Relaxed structures: Zn2NI

In Zn2NI, every I atom was replaced by Cl or Br. Each began in the structure of Zn2NI, and the atoms and the lattice relaxed within its symmetry.

Zn2NI (P3m1), relaxed in PBE+rVV10L (VASP):
{"group": "P3m1", "cell": {"a": 3.642, "c": 7.023}, "sites": [["I", "1c", "2/3", "1/3", 0.3597], ["N", "1a", 0, 0, 0.8772], ["Zn", "1a", 0, 0, 0.6074], ["Zn", "1c", "2/3", "1/3", 0.9056]]}

Zn2NI (P3m1), relaxed in r2SCAN+D4 (VASP):
{"group": "P3m1", "cell": {"a": 3.616, "c": 6.924}, "sites": [["I", "1c", "2/3", "1/3", 0.359], ["N", "1a", 0, 0, 0.8775], ["Zn", "1a", 0, 0, 0.6067], ["Zn", "1c", "2/3", "1/3", 0.9069]]}

Zn2NI (P3m1), relaxed in vdW-DF-cx (SIESTA):
{"group": "P3m1", "cell": {"a": 3.629, "c": 6.933}, "sites": [["I", "1c", "2/3", "1/3", 0.353], ["N", "1a", 0, 0, 0.8807], ["Zn", "1a", 0, 0, 0.6089], ["Zn", "1c", "2/3", "1/3", 0.9074]]}

Zn2NCl (P3m1), relaxed in PBE+rVV10L (VASP):
{"group": "P3m1", "cell": {"a": 3.459, "c": 6.58}, "sites": [["Cl", "1c", "2/3", "1/3", 0.3714], ["N", "1a", 0, 0, 0.8754], ["Zn", "1a", 0, 0, 0.5879], ["Zn", "1c", "2/3", "1/3", 0.9154]]}

Zn2NCl (P3m1), relaxed in r2SCAN+D4 (VASP):
{"group": "P3m1", "cell": {"a": 3.425, "c": 6.438}, "sites": [["Cl", "1c", "2/3", "1/3", 0.3681], ["N", "1a", 0, 0, 0.8768], ["Zn", "1a", 0, 0, 0.5863], ["Zn", "1c", "2/3", "1/3", 0.9189]]}

Zn2NCl (P3m1), relaxed in vdW-DF-cx (SIESTA):
{"group": "P3m1", "cell": {"a": 3.441, "c": 6.44}, "sites": [["Cl", "1c", "2/3", "1/3", 0.3635], ["N", "1a", 0, 0, 0.8793], ["Zn", "1a", 0, 0, 0.5879], ["Zn", "1c", "2/3", "1/3", 0.9193]]}

Zn2NBr (P3m1), relaxed in PBE+D3(BJ) (GPAW):
{"group": "P3m1", "cell": {"a": 3.497, "c": 6.665}, "sites": [["Br", "1c", "2/3", "1/3", 0.3611], ["N", "1a", 0, 0, 0.8787], ["Zn", "1a", 0, 0, 0.5961], ["Zn", "1c", "2/3", "1/3", 0.9141]]}

Zn2NBr (P3m1), relaxed in PBE+rVV10L (VASP):
{"group": "P3m1", "cell": {"a": 3.519, "c": 6.798}, "sites": [["Br", "1c", "2/3", "1/3", 0.3661], ["N", "1a", 0, 0, 0.8759], ["Zn", "1a", 0, 0, 0.5975], ["Zn", "1c", "2/3", "1/3", 0.9106]]}

Zn2NBr (P3m1), relaxed in r2SCAN+D4 (VASP):
{"group": "P3m1", "cell": {"a": 3.487, "c": 6.677}, "sites": [["Br", "1c", "2/3", "1/3", 0.3641], ["N", "1a", 0, 0, 0.8768], ["Zn", "1a", 0, 0, 0.5964], ["Zn", "1c", "2/3", "1/3", 0.9127]]}

Zn2NBr (P3m1), relaxed in vdW-DF-cx (SIESTA):
{"group": "P3m1", "cell": {"a": 3.502, "c": 6.668}, "sites": [["Br", "1c", "2/3", "1/3", 0.3589], ["N", "1a", 0, 0, 0.8797], ["Zn", "1a", 0, 0, 0.5978], ["Zn", "1c", "2/3", "1/3", 0.9136]]}

Zn2NBr (P3m1), held on the lattice of Zn2NI, relaxed in PBE+D3(BJ) (GPAW):
{"group": "P3m1", "cell": {"a": 3.617, "c": 6.898}, "sites": [["Br", "1c", "2/3", "1/3", 0.3768], ["N", "1a", 0, 0, 0.8726], ["Zn", "1a", 0, 0, 0.5981], ["Zn", "1c", "2/3", "1/3", 0.9025]]}

Zn2NBr (P3m1), held on the lattice of Zn2NI, relaxed in PBE+rVV10L (VASP):
{"group": "P3m1", "cell": {"a": 3.642, "c": 7.023}, "sites": [["Br", "1c", "2/3", "1/3", 0.3821], ["N", "1a", 0, 0, 0.8699], ["Zn", "1a", 0, 0, 0.5993], ["Zn", "1c", "2/3", "1/3", 0.8988]]}

Zn2NBr (P3m1), held on the lattice of Zn2NI, relaxed in r2SCAN+D4 (VASP):
{"group": "P3m1", "cell": {"a": 3.616, "c": 6.926}, "sites": [["Br", "1c", "2/3", "1/3", 0.3814], ["N", "1a", 0, 0, 0.8702], ["Zn", "1a", 0, 0, 0.5985], ["Zn", "1c", "2/3", "1/3", 0.8999]]}

Zn2NBr (P3m1), held on the lattice of Zn2NI, relaxed in vdW-DF-cx (SIESTA):
{"group": "P3m1", "cell": {"a": 3.629, "c": 6.933}, "sites": [["Br", "1c", "2/3", "1/3", 0.3756], ["N", "1a", 0, 0, 0.8726], ["Zn", "1a", 0, 0, 0.5997], ["Zn", "1c", "2/3", "1/3", 0.9021]]}
